Sr2Fe2GeO7 (P21)

The starting structure is that of Ca2Ga2SiO7 (P21), with Ga replaced by Fe, Si replaced by Ge, and Ca replaced by Sr.

Method
VASP relaxed the atoms and the lattice in PBE+U, with PBE PAW potentials (O, Fe_pv, Ge_d, Sr_sv), a 520 eV cutoff, Gaussian smearing of 0.05 eV, U = 5.3 eV on Fe d and 4×3×3 k-points along the computed cell's own vectors. r2SCAN was run once at that geometry, with no U, from the same starting spins. The spins are collinear and spin–orbit coupling is left out, so no moment has an orbital part. An atom's moment is the part within a sphere round it, so the atoms' moments needn't add up to the cell's. In a test, such moments on V to Ni lay typically 0.2 to 0.4 μB from measured ordered moments. In a test, a search of spin orders like the one below ended with antiparallel spins for three in four known antiferromagnets, and with parallel ones for seven in eight ferromagnets.

Computing times, on virtual CPUs of a shared Intel Xeon server
Method | k-points | Work | Runs | Total CPU time
PBE+U (VASP) | 4×3×3 | 1 cell of 24 atoms, relaxed | 6 | 3.3 h
r2SCAN (VASP) | 4×3×3 | 1 cell of 24 atoms, fixed geometry | 1 | 52 min
A total includes any relaxation, mostly from another method's geometry, and further runs for band edges, spin states, other properties or references, whose cells and meshes can differ.

The PBE+U formation energy is against the pure elements, each relaxed by the same method but with no U on Fe. It includes the fitted corrections of Wang et al. (2021) that the Materials Project uses: −0.687 eV for each O and −2.256 eV for each Fe. In a test on known compounds, such values lay typically 0.05 eV per atom from measured enthalpies, and over 0.18 in one case of ten. It doesn't show whether the crystal is stable against other compounds.

Structure
The crystal is monoclinic (P21). Its 24-atom cell in JSON:
{"lattice_angstrom": [[5.4388, 0.0, 0.0405], [0.0, 8.2572, 0.0], [0.0443, 0.0, 8.2586]], "species": ["O", "O", "O", "O", "O", "O", "O", "O", "O", "O", "O", "O", "O", "O", "Fe", "Fe", "Fe", "Fe", "Ge", "Ge", "Sr", "Sr", "Sr", "Sr"], "fractional": [[0.1847, 0.4838, 0.7555], [0.8153, 0.9838, 0.2445], [0.2044, 0.4184, 0.4259], [0.7956, 0.9184, 0.5741], [0.1909, 0.5933, 0.0905], [0.8091, 0.0933, 0.9095], [0.8025, 0.3321, 0.1769], [0.1975, 0.8321, 0.8231], [0.8062, 0.6659, 0.3548], [0.1938, 0.1659, 0.6452], [0.3072, 0.1406, 0.1123], [0.6928, 0.6406, 0.8877], [0.2745, 0.8589, 0.3927], [0.7255, 0.3589, 0.6073], [0.001, 0.4996, 0.2547], [0.999, 0.9996, 0.7453], [0.9712, 0.1424, 0.1053], [0.0288, 0.6424, 0.8947], [0.9544, 0.856, 0.3916], [0.0456, 0.356, 0.6084], [0.5214, 0.3434, 0.9238], [0.4786, 0.8434, 0.0762], [0.5012, 0.6656, 0.5995], [0.4988, 0.1656, 0.4005]]}

Spin moments in μB, in the same order of atoms:
PBE+U: −0.08 −0.08 0.10 0.10 0.02 0.02 0.01 0.01 0.10 0.10 −0.20 −0.20 0.00 0.00 4.20 4.20 −4.14 −4.14 0.01 0.01 0.00 0.00 0.00 0.00
r2SCAN: −0.11 −0.11 0.13 0.13 0.02 0.02 0.02 0.02 0.13 0.13 −0.26 −0.26 0.00 0.00 3.98 3.98 −3.89 −3.89 0.01 0.01 0.00 0.00 0.00 0.00

Results
Property | Method and value
Net spin moment of the 24-atom cell | PBE+U gives 0.00 μB, r2SCAN gives 0.00 μB
Formation energy | PBE+U gives −2.423 eV/atom
Volume | PBE+U gives 15.45 Å³ per atom

In PBE+U the state given has antiparallel spins that cancel, and a gap at the computed k-points. Its spins started with sizes of 5 μB on Fe. The crystal was first relaxed from a start with parallel spins, and two other patterns of signs were then tried at that geometry. The lower lay 104 meV per atom of Fe below the first state, so it was relaxed in its turn and is the one given. The first had parallel spins, with a net moment of 20.00 μB for this cell. An order that wasn't tried may lie lower. The relaxation kept the symmetry of the atoms and their starting spins. Any distortions of under 0.02 Å were then averaged out.